Relaxed structures: NiAlGe

Hydrostatic pressure was applied to NiAlGe. The atoms and the lattice relaxed at each pressure.

NiAlGe (F-43m), relaxed in N12 (VASP):
{"group": "F-43m", "cell": {"a": 5.551}, "sites": [["Al", "4d", 0.25, 0.25, 0.75], ["Ge", "4c", 0.25, 0.25, 0.25], ["Ni", "4a", 0, 0, 0]]}

NiAlGe (F-43m), relaxed in AM05 (Quantum ESPRESSO):
{"group": "F-43m", "cell": {"a": 5.57}, "sites": [["Al", "4d", 0.25, 0.25, 0.75], ["Ge", "4c", 0.25, 0.25, 0.25], ["Ni", "4a", 0, 0, 0]]}

NiAlGe (F-43m), relaxed in LDA (CP2K):
{"group": "F-43m", "cell": {"a": 5.515}, "sites": [["Al", "4c", 0.25, 0.25, 0.25], ["Ge", "4d", 0.25, 0.25, 0.75], ["Ni", "4a", 0, 0, 0]]}

NiAlGe (F-43m), at 4 GPa, relaxed in r2SCAN (our DFT code):
{"group": "F-43m", "cell": {"a": 5.539}, "sites": [["Al", "4c", 0.25, 0.25, 0.25], ["Ge", "4d", 0.25, 0.25, 0.75], ["Ni", "4a", 0, 0, 0]]}

NiAlGe (F-43m), at 4 GPa, relaxed in PBEsol (VASP):
{"group": "F-43m", "cell": {"a": 5.532}, "sites": [["Al", "4c", 0.25, 0.25, 0.25], ["Ge", "4d", 0.25, 0.25, 0.75], ["Ni", "4a", 0, 0, 0]]}

NiAlGe (F-43m), at 4 GPa, relaxed in N12 (VASP):
{"group": "F-43m", "cell": {"a": 5.501}, "sites": [["Al", "4d", 0.25, 0.25, 0.75], ["Ge", "4c", 0.25, 0.25, 0.25], ["Ni", "4a", 0, 0, 0]]}

NiAlGe (F-43m), at 4 GPa, relaxed in r2SCAN+SOC (our DFT code):
{"group": "F-43m", "cell": {"a": 5.539}, "sites": [["Al", "4c", 0.25, 0.25, 0.25], ["Ge", "4d", 0.25, 0.25, 0.75], ["Ni", "4a", 0, 0, 0]]}

NiAlGe (F-43m), at 4 GPa, relaxed in HSE06 (our DFT code):
{"group": "F-43m", "cell": {"a": 5.536}, "sites": [["Al", "4c", 0.25, 0.25, 0.25], ["Ge", "4d", 0.25, 0.25, 0.75], ["Ni", "4a", 0, 0, 0]]}

NiAlGe (F-43m), at 4 GPa, relaxed in LDA (CP2K):
{"group": "F-43m", "cell": {"a": 5.467}, "sites": [["Al", "4c", 0.25, 0.25, 0.25], ["Ge", "4d", 0.25, 0.25, 0.75], ["Ni", "4a", 0, 0, 0]]}

NiAlGe (F-43m), at 8 GPa, relaxed in r2SCAN (our DFT code):
{"group": "F-43m", "cell": {"a": 5.494}, "sites": [["Al", "4c", 0.25, 0.25, 0.25], ["Ge", "4d", 0.25, 0.25, 0.75], ["Ni", "4a", 0, 0, 0]]}

NiAlGe (F-43m), at 8 GPa, relaxed in PBEsol (VASP):
{"group": "F-43m", "cell": {"a": 5.486}, "sites": [["Al", "4d", 0.25, 0.25, 0.75], ["Ge", "4c", 0.25, 0.25, 0.25], ["Ni", "4a", 0, 0, 0]]}

NiAlGe (F-43m), at 8 GPa, relaxed in N12 (VASP):
{"group": "F-43m", "cell": {"a": 5.456}, "sites": [["Al", "4d", 0.25, 0.25, 0.75], ["Ge", "4c", 0.25, 0.25, 0.25], ["Ni", "4a", 0, 0, 0]]}

NiAlGe (F-43m), at 8 GPa, relaxed in r2SCAN+SOC (our DFT code):
{"group": "F-43m", "cell": {"a": 5.494}, "sites": [["Al", "4c", 0.25, 0.25, 0.25], ["Ge", "4d", 0.25, 0.25, 0.75], ["Ni", "4a", 0, 0, 0]]}

NiAlGe (F-43m), at 8 GPa, relaxed in HSE06 (our DFT code):
{"group": "F-43m", "cell": {"a": 5.491}, "sites": [["Al", "4d", 0.25, 0.25, 0.75], ["Ge", "4c", 0.25, 0.25, 0.25], ["Ni", "4a", 0, 0, 0]]}

NiAlGe (F-43m), at 8 GPa, relaxed in LDA (CP2K):
{"group": "F-43m", "cell": {"a": 5.424}, "sites": [["Al", "4d", 0.25, 0.25, 0.75], ["Ge", "4c", 0.25, 0.25, 0.25], ["Ni", "4a", 0, 0, 0]]}

NiAlGe (F-43m), at 12 GPa, relaxed in r2SCAN (our DFT code):
{"group": "F-43m", "cell": {"a": 5.454}, "sites": [["Al", "4d", 0.25, 0.25, 0.75], ["Ge", "4c", 0.25, 0.25, 0.25], ["Ni", "4a", 0, 0, 0]]}

NiAlGe (F-43m), at 12 GPa, relaxed in PBEsol (VASP):
{"group": "F-43m", "cell": {"a": 5.446}, "sites": [["Al", "4d", 0.25, 0.25, 0.75], ["Ge", "4c", 0.25, 0.25, 0.25], ["Ni", "4a", 0, 0, 0]]}

NiAlGe (F-43m), at 12 GPa, relaxed in N12 (VASP):
{"group": "F-43m", "cell": {"a": 5.417}, "sites": [["Al", "4d", 0.25, 0.25, 0.75], ["Ge", "4c", 0.25, 0.25, 0.25], ["Ni", "4a", 0, 0, 0]]}

NiAlGe (F-43m), at 12 GPa, relaxed in r2SCAN+SOC (our DFT code):
{"group": "F-43m", "cell": {"a": 5.454}, "sites": [["Al", "4c", 0.25, 0.25, 0.25], ["Ge", "4d", 0.25, 0.25, 0.75], ["Ni", "4a", 0, 0, 0]]}

NiAlGe (F-43m), at 12 GPa, relaxed in HSE06 (our DFT code):
{"group": "F-43m", "cell": {"a": 5.45}, "sites": [["Al", "4d", 0.25, 0.25, 0.75], ["Ge", "4c", 0.25, 0.25, 0.25], ["Ni", "4a", 0, 0, 0]]}

NiAlGe (F-43m), at 12 GPa, relaxed in LDA (CP2K):
{"group": "F-43m", "cell": {"a": 5.385}, "sites": [["Al", "4c", 0.25, 0.25, 0.25], ["Ge", "4d", 0.25, 0.25, 0.75], ["Ni", "4a", 0, 0, 0]]}

NiAlGe (F-43m), at 16 GPa, relaxed in r2SCAN (our DFT code):
{"group": "F-43m", "cell": {"a": 5.417}, "sites": [["Al", "4d", 0.25, 0.25, 0.75], ["Ge", "4c", 0.25, 0.25, 0.25], ["Ni", "4a", 0, 0, 0]]}

NiAlGe (F-43m), at 16 GPa, relaxed in PBEsol (VASP):
{"group": "F-43m", "cell": {"a": 5.408}, "sites": [["Al", "4c", 0.25, 0.25, 0.25], ["Ge", "4d", 0.25, 0.25, 0.75], ["Ni", "4a", 0, 0, 0]]}

NiAlGe (F-43m), at 16 GPa, relaxed in N12 (VASP):
{"group": "F-43m", "cell": {"a": 5.381}, "sites": [["Al", "4c", 0.25, 0.25, 0.25], ["Ge", "4d", 0.25, 0.25, 0.75], ["Ni", "4a", 0, 0, 0]]}

NiAlGe (F-43m), at 16 GPa, relaxed in AM05 (Quantum ESPRESSO):
{"group": "F-43m", "cell": {"a": 5.397}, "sites": [["Al", "4c", 0.25, 0.25, 0.25], ["Ge", "4d", 0.25, 0.25, 0.75], ["Ni", "4a", 0, 0, 0]]}

NiAlGe (F-43m), at 16 GPa, relaxed in r2SCAN+SOC (our DFT code):
{"group": "F-43m", "cell": {"a": 5.417}, "sites": [["Al", "4c", 0.25, 0.25, 0.25], ["Ge", "4d", 0.25, 0.25, 0.75], ["Ni", "4a", 0, 0, 0]]}

NiAlGe (F-43m), at 16 GPa, relaxed in HSE06 (our DFT code):
{"group": "F-43m", "cell": {"a": 5.414}, "sites": [["Al", "4d", 0.25, 0.25, 0.75], ["Ge", "4c", 0.25, 0.25, 0.25], ["Ni", "4a", 0, 0, 0]]}

NiAlGe (F-43m), at 16 GPa, relaxed in LDA (CP2K):
{"group": "F-43m", "cell": {"a": 5.35}, "sites": [["Al", "4d", 0.25, 0.25, 0.75], ["Ge", "4c", 0.25, 0.25, 0.25], ["Ni", "4a", 0, 0, 0]]}
